Relaxed structures: Sr2Bi2O2Se3

In Sr2Bi2O2Se3, one Se atom in 9 (10-fold site) was replaced by P, S or As. All runs used one cell of 27 atoms, in which the atoms and the lattice relaxed.

P substituting for Se (10-fold site) in Sr2Bi2O2Se3 (C2/m), 1 in 9, relaxed in r2SCAN:
{"group": "C2/m", "cell": {"a": 13.577, "b": 12.219, "c": 9.582, "beta": 123.81}, "sites": [["Bi", "4i", 0.197, 0.5, 0.1421], ["Bi", "8j", 0.1808, 0.1599, 0.1295], ["O", "4i", 0.1894, 0.5, 0.3527], ["O", "8j", 0.1853, 0.1667, 0.3502], ["P", "2a", 0, 0, 0], ["Se", "4g", 0, 0.3343, 0], ["Se", "4i", 0.1286, 0.5, 0.712], ["Se", "8j", 0.1269, 0.1678, 0.7108], ["Sr", "4i", 0.1023, 0, 0.3934], ["Sr", "8j", 0.1081, 0.3339, 0.3996]]}

P substituting for Se (10-fold site) in Sr2Bi2O2Se3 (C2/m), 1 in 9, relaxed in PBEsol:
{"group": "C2/m", "cell": {"a": 13.447, "b": 12.111, "c": 9.412, "beta": 123.8}, "sites": [["Bi", "4i", 0.1958, 0.5, 0.1367], ["Bi", "8j", 0.1804, 0.1602, 0.124], ["O", "4i", 0.1893, 0.5, 0.3534], ["O", "8j", 0.1855, 0.1668, 0.3505], ["P", "2a", 0, 0, 0], ["Se", "4g", 0, 0.3354, 0], ["Se", "4i", 0.1268, 0.5, 0.7145], ["Se", "8j", 0.1252, 0.1684, 0.7128], ["Sr", "4i", 0.1033, 0, 0.3932], ["Sr", "8j", 0.1088, 0.3337, 0.4001]]}

S substituting for Se (10-fold site) in Sr2Bi2O2Se3 (C2/m), 1 in 9, relaxed in r2SCAN:
{"group": "C2/m", "cell": {"a": 13.567, "b": 12.275, "c": 9.561, "beta": 123.63}, "sites": [["Bi", "4i", 0.1925, 0.5, 0.1386], ["Bi", "8j", 0.187, 0.1646, 0.1329], ["O", "4i", 0.1898, 0.5, 0.3545], ["O", "8j", 0.185, 0.1663, 0.3495], ["S", "2a", 0, 0, 0], ["Se", "4g", 0, 0.3342, 0], ["Se", "4i", 0.1293, 0.5, 0.7145], ["Se", "8j", 0.1297, 0.1691, 0.7167], ["Sr", "4i", 0.1032, 0, 0.3911], ["Sr", "8j", 0.1076, 0.334, 0.3989]]}

S substituting for Se (10-fold site) in Sr2Bi2O2Se3 (C2/m), 1 in 9, relaxed in PBEsol:
{"group": "C2/m", "cell": {"a": 13.455, "b": 12.174, "c": 9.414, "beta": 123.75}, "sites": [["Bi", "4i", 0.1916, 0.5, 0.1336], ["Bi", "8j", 0.1858, 0.1645, 0.1276], ["O", "4i", 0.1899, 0.5, 0.3554], ["O", "8j", 0.1847, 0.1663, 0.3501], ["S", "2a", 0, 0, 0], ["Se", "4g", 0, 0.3344, 0], ["Se", "4i", 0.1279, 0.5, 0.7172], ["Se", "8j", 0.1284, 0.1695, 0.7196], ["Sr", "4i", 0.1039, 0, 0.3914], ["Sr", "8j", 0.1085, 0.3341, 0.3997]]}

S substituting for Se (10-fold site) in Sr2Bi2O2Se3 (C2/m), 1 in 9, relaxed in HSE06:
{"group": "C2/m", "cell": {"a": 13.595, "b": 12.253, "c": 9.586, "beta": 123.89}, "sites": [["Bi", "4i", 0.1924, 0.5, 0.1395], ["Bi", "8j", 0.1868, 0.1647, 0.1336], ["O", "4i", 0.19, 0.5, 0.3538], ["O", "8j", 0.185, 0.1663, 0.3485], ["S", "2a", 0, 0, 0], ["Se", "4g", 0, 0.3343, 0], ["Se", "4i", 0.1308, 0.5, 0.7149], ["Se", "8j", 0.1311, 0.1692, 0.7173], ["Sr", "4i", 0.1037, 0, 0.3904], ["Sr", "8j", 0.1083, 0.334, 0.3985]]}

As substituting for Se (10-fold site) in Sr2Bi2O2Se3 (C2/m), 1 in 9, relaxed in r2SCAN:
{"group": "C2/m", "cell": {"a": 13.577, "b": 12.248, "c": 9.608, "beta": 123.51}, "sites": [["As", "2a", 0, 0, 0], ["Bi", "4i", 0.1955, 0.5, 0.1414], ["Bi", "8j", 0.185, 0.1621, 0.1339], ["O", "4i", 0.1878, 0.5, 0.3514], ["O", "8j", 0.1872, 0.1671, 0.3523], ["Se", "4g", 0, 0.3342, 0], ["Se", "4i", 0.1282, 0.5, 0.7123], ["Se", "8j", 0.1263, 0.1666, 0.7087], ["Sr", "4i", 0.1052, 0, 0.397], ["Sr", "8j", 0.1074, 0.3334, 0.3985]]}

As substituting for Se (10-fold site) in Sr2Bi2O2Se3 (C2/m), 1 in 9, relaxed in PBEsol:
{"group": "C2/m", "cell": {"a": 13.448, "b": 12.141, "c": 9.435, "beta": 123.49}, "sites": [["As", "2a", 0, 0, 0], ["Bi", "4i", 0.1942, 0.5, 0.1358], ["Bi", "8j", 0.1847, 0.1624, 0.1285], ["O", "4i", 0.1874, 0.5, 0.3519], ["O", "8j", 0.1874, 0.1672, 0.3527], ["Se", "4g", 0, 0.3348, 0], ["Se", "4i", 0.1266, 0.5, 0.7153], ["Se", "8j", 0.1246, 0.1669, 0.7108], ["Sr", "4i", 0.1063, 0, 0.3975], ["Sr", "8j", 0.1081, 0.3333, 0.399]]}

As substituting for Se (10-fold site) in Sr2Bi2O2Se3 (C2/m), 1 in 9, relaxed in HSE06:
{"group": "C2/m", "cell": {"a": 13.592, "b": 12.21, "c": 9.646, "beta": 123.8}, "sites": [["As", "2a", 0, 0, 0], ["Bi", "4i", 0.1959, 0.5, 0.1433], ["Bi", "8j", 0.185, 0.1625, 0.1351], ["O", "4i", 0.1881, 0.5, 0.351], ["O", "8j", 0.1872, 0.1672, 0.3513], ["Se", "4g", 0, 0.3347, 0], ["Se", "4i", 0.1295, 0.5, 0.7122], ["Se", "8j", 0.1262, 0.1668, 0.7055], ["Sr", "4i", 0.1052, 0, 0.396], ["Sr", "8j", 0.1078, 0.3335, 0.398]]}
